Relaxed structures: In4GaAl3P8

In In4GaAl3P8, one Al atom in 6 (site 2 of 2) was replaced by Ge, Sn or Tl. All runs used one cell of 32 atoms, in which the atoms and the lattice relaxed.

In4GaAl3P8 (Cm), relaxed in HISS:
{"group": "Cm", "cell": {"a": 13.84, "b": 7.999, "c": 6.926, "beta": 109.43}, "sites": [["Al", "2a", 0.2516, 0.5, 0.5055], ["Al", "4b", 0.2499, 0.2536, 0.0003], ["Ga", "2a", 0.4979, 0.5, 0.9953], ["In", "2a", 0.0024, 0.5, 0.0048], ["In", "2a", 0.247, 0, 0.4942], ["In", "4b", 0.0004, 0.2456, 0.499], ["P", "2a", 0.183, 0, 0.1027], ["P", "2a", 0.1972, 0.5, 0.1383], ["P", "2a", 0.4323, 0.5, 0.6373], ["P", "2a", 0.4373, 0, 0.6221], ["P", "4b", 0.1928, 0.2614, 0.6361], ["P", "4b", 0.4326, 0.2615, 0.1144]]}

In4GaAl3P8 (Cm), relaxed in HSE06:
{"group": "Cm", "cell": {"a": 13.912, "b": 8.042, "c": 6.961, "beta": 109.42}, "sites": [["Al", "2a", 0.2516, 0.5, 0.5055], ["Al", "4b", 0.2499, 0.2538, 0.0004], ["Ga", "2a", 0.4978, 0.5, 0.9951], ["In", "2a", 0.0025, 0.5, 0.0051], ["In", "2a", 0.2469, 0, 0.4941], ["In", "4b", 0.0004, 0.2457, 0.499], ["P", "2a", 0.1832, 0, 0.102], ["P", "2a", 0.1975, 0.5, 0.1388], ["P", "2a", 0.4319, 0.5, 0.6369], ["P", "2a", 0.4373, 0, 0.6223], ["P", "4b", 0.193, 0.2619, 0.6366], ["P", "4b", 0.4322, 0.2615, 0.1142]]}

Ge substituting for Al (site 2 of 2) in In4GaAl3P8 (Cm), 1 in 6, relaxed in r2SCAN:
32
Lattice="0 -8.0674 0 4.6311 4.0337 6.5988 -9.2664 4.0337 6.6017" pbc="T T T"
Ge 2.287 -4.034 3.339
In -1.155 -1.978 3.301
Al -4.634 0 3.341
In -1.155 1.978 3.301
P -2.311 -4.034 4.112
P 1.203 -2.059 4.241
P -5.744 -1.924 4.199
P -2.432 0 4.212
P -5.744 1.924 4.199
P 1.203 2.059 4.241
Ga 4.605 -4.034 6.58
Al -5.786 -1.99 6.579
Al 1.158 -2.037 6.628
In -9.244 0 6.622
Ga -2.334 0 6.566
Al -5.786 1.99 6.579
Al 1.158 2.037 6.628
In -2.289 4.034 6.634
P -3.521 -1.918 7.348
P -0.01 0 7.279
P -3.521 1.918 7.348
P -6.954 4.034 7.258
P 3.434 -2.109 7.362
P -6.825 0 7.444
P 3.434 2.109 7.362
P 0.117 4.034 7.524
In -6.962 4.034 9.838
In -3.473 -1.98 9.882
In -0.041 0 9.853
In -3.473 1.98 9.882
P -4.623 4.034 10.703
P -4.748 0 10.826

Ge substituting for Al (site 2 of 2) in In4GaAl3P8 (Cm), 1 in 6, relaxed in PBEsol:
32
Lattice="0 -8.0473 0 4.6296 4.0236 6.5597 -9.2308 4.0236 6.5396" pbc="T T T"
In 0.019 -4.024 0.034
Ge 2.306 -4.024 3.33
In -1.152 -1.975 3.268
Al -4.616 0 3.311
In -1.152 1.975 3.268
P -2.305 -4.024 4.074
P 1.21 -2.071 4.186
P -5.725 -1.918 4.169
P -2.415 0 4.174
P -5.725 1.918 4.169
P 1.21 2.071 4.186
Ga 4.6 -4.024 6.547
Al -5.758 -1.99 6.546
Ga -2.313 0 6.519
Al -5.758 1.99 6.546
Al 1.166 -2.039 6.578
Al 1.166 2.039 6.578
In -2.275 4.024 6.585
P 0.005 0 7.209
P -6.93 4.024 7.191
P 3.433 -2.104 7.306
P -3.495 -1.914 7.289
P -3.495 1.914 7.289
P 3.433 2.104 7.306
P -6.802 0 7.43
P 0.123 4.024 7.465
In -3.441 -1.98 9.805
In -0.03 0 9.78
In -3.441 1.98 9.805
In -6.927 4.024 9.752
P -4.595 4.024 10.625
P -4.711 0 10.731

Ge substituting for Al (site 2 of 2) in In4GaAl3P8 (Cm), 1 in 6, relaxed in HSE06:
32
Lattice="0 -8.0589 0 4.6191 4.0294 6.5893 -9.2775 4.0294 6.6168" pbc="T T T"
Ge 2.27 -4.029 3.327
In -1.163 -1.976 3.307
Al -4.643 0 3.345
In -1.163 1.976 3.307
P -2.317 -4.029 4.118
P 1.197 -2.053 4.238
P -5.754 -1.926 4.203
P -2.439 0 4.213
P -5.754 1.926 4.203
P 1.197 2.053 4.238
Ga 4.59 -4.029 6.569
Al -5.794 -1.989 6.583
Al 1.148 -2.031 6.625
In -9.253 0 6.639
Ga -2.344 0 6.572
Al -5.794 1.989 6.583
Al 1.148 2.031 6.625
In -2.298 4.029 6.637
P -0.02 0 7.284
P -6.962 4.029 7.27
P 3.423 -2.102 7.36
P -3.532 -1.922 7.355
P -3.532 1.922 7.355
P 3.423 2.102 7.36
P -6.83 0 7.45
P 0.105 4.029 7.519
In -6.978 4.029 9.849
In -3.496 -1.979 9.885
In -0.057 0 9.854
In -3.496 1.979 9.885
P -4.642 4.029 10.713
P -4.774 0 10.821

Sn substituting for Al (site 2 of 2) in In4GaAl3P8 (Cm), 1 in 6, relaxed in r2SCAN:
32
Lattice="0 -8.0983 0 4.6695 4.0491 6.627 -9.3126 4.0491 6.6083" pbc="T T T"
Ga -0.01 0 0.016
Sn 2.321 -4.049 3.345
In -1.198 -1.975 3.301
Al -4.65 0 3.347
In -1.198 1.975 3.301
P -2.32 -4.049 4.125
P -5.752 -1.93 4.195
P -2.46 0 4.232
P -5.752 1.93 4.195
P 1.146 -1.991 4.293
P 1.146 1.991 4.293
Al -5.791 -2.016 6.571
Ga -2.344 0 6.594
In 4.654 0 6.628
Al -5.791 2.016 6.571
Al 1.166 -2.039 6.683
Al 1.166 2.039 6.683
In -2.294 4.049 6.655
P -6.865 0 7.345
P -0.005 0 7.311
P -6.972 4.049 7.274
P 3.456 -2.121 7.385
P -3.534 -1.927 7.366
P -3.534 1.927 7.366
P 3.456 2.121 7.385
P 0.122 4.049 7.552
In -6.979 4.049 9.848
In -3.439 -2.01 9.902
In -0.017 0 9.883
In -3.439 2.01 9.902
P -4.639 4.049 10.718
P -4.63 0 10.892

Sn substituting for Al (site 2 of 2) in In4GaAl3P8 (Cm), 1 in 6, relaxed in PBEsol:
32
Lattice="0 -8.0682 0 4.658 4.0341 6.6038 -9.2755 4.0341 6.5752" pbc="T T T"
Ga -0.012 0 0.02
Sn 2.325 -4.034 3.334
In -1.191 -1.969 3.284
Al -4.631 0 3.326
In -1.191 1.969 3.284
P -2.312 -4.034 4.108
P -5.729 -1.926 4.175
P -2.445 0 4.213
P -5.729 1.926 4.175
P 1.146 -1.987 4.27
P 1.146 1.987 4.27
Al -5.768 -2.013 6.547
Al -5.768 2.013 6.547
Ga -2.33 0 6.568
In 4.642 0 6.61
In -2.284 4.034 6.628
Al 1.165 -2.034 6.657
Al 1.165 2.034 6.657
P -6.95 4.034 7.241
P -3.515 -1.921 7.335
P -6.842 0 7.321
P -0.004 0 7.276
P -3.515 1.921 7.335
P 3.449 -2.112 7.357
P 3.449 2.112 7.357
P 0.122 4.034 7.518
In -0.009 0 9.839
In -6.943 4.034 9.802
In -3.417 -2.004 9.859
In -3.417 2.004 9.859
P -4.613 4.034 10.676
P -4.599 0 10.846

Sn substituting for Al (site 2 of 2) in In4GaAl3P8 (Cm), 1 in 6, relaxed in HSE06:
32
Lattice="0 -8.0832 0 4.6493 4.0416 6.6133 -9.3203 4.0416 6.6284" pbc="T T T"
Ga -0.011 0 0.008
Sn 2.289 -4.042 3.334
In -1.205 -1.972 3.308
In -1.205 1.972 3.308
Al -4.66 0 3.356
P -2.33 -4.042 4.129
P -5.76 -1.928 4.206
P -2.469 0 4.234
P -5.76 1.928 4.206
P 1.14 -1.982 4.29
P 1.14 1.982 4.29
Al -5.799 -2.01 6.58
Ga -2.354 0 6.597
In 4.643 0 6.615
Al -5.799 2.01 6.58
Al 1.151 -2.034 6.678
Al 1.151 2.034 6.678
In -2.303 4.042 6.654
P -0.018 0 7.315
P -6.979 4.042 7.287
P 3.441 -2.112 7.38
P -3.543 -1.929 7.374
P -6.868 0 7.363
P -3.543 1.929 7.374
P 3.441 2.112 7.38
P 0.106 4.042 7.547
In -3.466 -2.006 9.907
In -0.047 0 9.882
In -3.466 2.006 9.907
In -6.997 4.042 9.858
P -4.662 4.042 10.729
P -4.671 0 10.885

Tl substituting for Al (site 2 of 2) in In4GaAl3P8 (Cm), 1 in 6, relaxed in r2SCAN:
32
Lattice="0 -8.0941 0 4.6689 4.047 6.6126 -9.3263 4.047 6.6045" pbc="T T T"
Tl 2.349 -4.047 3.326
In -1.196 -1.971 3.298
Al -4.65 0 3.34
In 2.303 0 3.263
In -1.196 1.971 3.298
P -2.324 -4.047 4.112
P -5.751 -1.927 4.188
P -2.467 0 4.225
P -5.751 1.927 4.188
P 1.127 -1.995 4.281
P 1.127 1.995 4.281
Al -5.813 -2.008 6.572
Ga -2.357 0 6.583
In 4.66 0 6.608
Al -5.813 2.008 6.572
Ga -9.321 4.047 6.605
In -2.302 4.047 6.639
Al 1.153 -2.039 6.654
Al 1.153 2.039 6.654
P -6.887 0 7.332
P -0.022 0 7.315
P -6.983 4.047 7.29
P 3.453 -2.122 7.366
P -3.543 -1.929 7.361
P -3.543 1.929 7.361
P 3.453 2.122 7.366
P 0.112 4.047 7.537
In -3.446 -2.011 9.9
In -0.019 0 9.878
In -3.446 2.011 9.9
P -4.663 4.047 10.693
P -4.591 0 10.881

Tl substituting for Al (site 2 of 2) in In4GaAl3P8 (Cm), 1 in 6, relaxed in PBEsol:
32
Lattice="0 -8.068 0 4.6517 4.034 6.5868 -9.2915 4.034 6.5784" pbc="T T T"
Tl 2.339 -4.034 3.314
In -1.192 -1.964 3.283
Al -4.634 0 3.324
In 2.295 0 3.25
In -1.192 1.964 3.283
P -2.315 -4.034 4.095
P -5.73 -1.925 4.172
P -2.455 0 4.209
P -5.73 1.925 4.172
P 1.123 -1.988 4.259
P 1.123 1.988 4.259
Al -5.793 -2.005 6.55
Al 1.148 -2.03 6.628
Ga -2.346 0 6.56
In 4.644 0 6.584
Al -5.793 2.005 6.55
Al 1.148 2.03 6.628
Ga -9.285 4.034 6.581
In -2.294 4.034 6.614
P 3.443 -2.114 7.337
P -3.526 -1.924 7.334
P -6.864 0 7.308
P -0.024 0 7.286
P -3.526 1.924 7.334
P 3.443 2.114 7.337
P -6.96 4.034 7.265
P 0.11 4.034 7.503
In -0.018 0 9.839
In -3.433 -2.004 9.862
In -3.433 2.004 9.862
P -4.645 4.034 10.651
P -4.576 0 10.835

Tl substituting for Al (site 2 of 2) in In4GaAl3P8 (Cm), 1 in 6, relaxed in HISS:
32
Lattice="0 -8.0423 0 4.6408 4.0212 6.5707 -9.2758 4.0212 6.5665" pbc="T T T"
In 2.293 0 3.245
Tl 2.334 -4.021 3.307
In -1.188 -1.961 3.278
Al -4.624 0 3.319
In -1.188 1.961 3.278
P -2.313 -4.021 4.087
P 1.125 -1.987 4.24
P -5.725 -1.92 4.161
P -2.446 0 4.196
P -5.725 1.92 4.161
P 1.125 1.987 4.24
Al -5.783 -1.995 6.537
Ga -2.343 0 6.545
Al -5.783 1.995 6.537
Al 1.147 -2.025 6.607
In 4.633 0 6.568
Al 1.147 2.025 6.607
Ga -9.271 4.021 6.566
In -2.294 4.021 6.597
P 3.436 -2.105 7.324
P -3.52 -1.92 7.322
P -6.858 0 7.304
P -0.025 0 7.275
P -3.52 1.92 7.322
P 3.436 2.105 7.324
P -6.95 4.021 7.255
P 0.102 4.021 7.482
In -3.433 -1.998 9.843
In -0.02 0 9.82
In -3.433 1.998 9.843
P -4.639 4.021 10.632
P -4.578 0 10.807

Tl substituting for Al (site 2 of 2) in In4GaAl3P8 (Cm), 1 in 6, relaxed in HSE06:
32
Lattice="0 -8.0874 0 4.6668 4.0437 6.6075 -9.3271 4.0437 6.6029" pbc="T T T"
Tl 2.346 -4.044 3.326
In -1.197 -1.971 3.296
Al -4.65 0 3.337
In 2.305 0 3.262
In -1.197 1.971 3.296
P -2.325 -4.044 4.112
P -5.753 -1.927 4.186
P -2.465 0 4.218
P -5.753 1.927 4.186
P 1.128 -1.996 4.271
P 1.128 1.996 4.271
Al -5.814 -2.006 6.571
Al 1.153 -2.036 6.647
Ga -2.358 0 6.58
In 4.659 0 6.604
Al -5.814 2.006 6.571
Al 1.153 2.036 6.647
Ga -9.322 4.044 6.603
In -2.305 4.044 6.636
P -6.891 0 7.338
P -0.021 0 7.313
P -6.982 4.044 7.291
P 3.451 -2.116 7.363
P -3.544 -1.931 7.361
P -3.544 1.931 7.361
P 3.451 2.116 7.363
P 0.107 4.044 7.528
In -3.45 -2.01 9.897
In -0.019 0 9.874
In -3.45 2.01 9.897
P -4.665 4.044 10.691
P -4.599 0 10.867
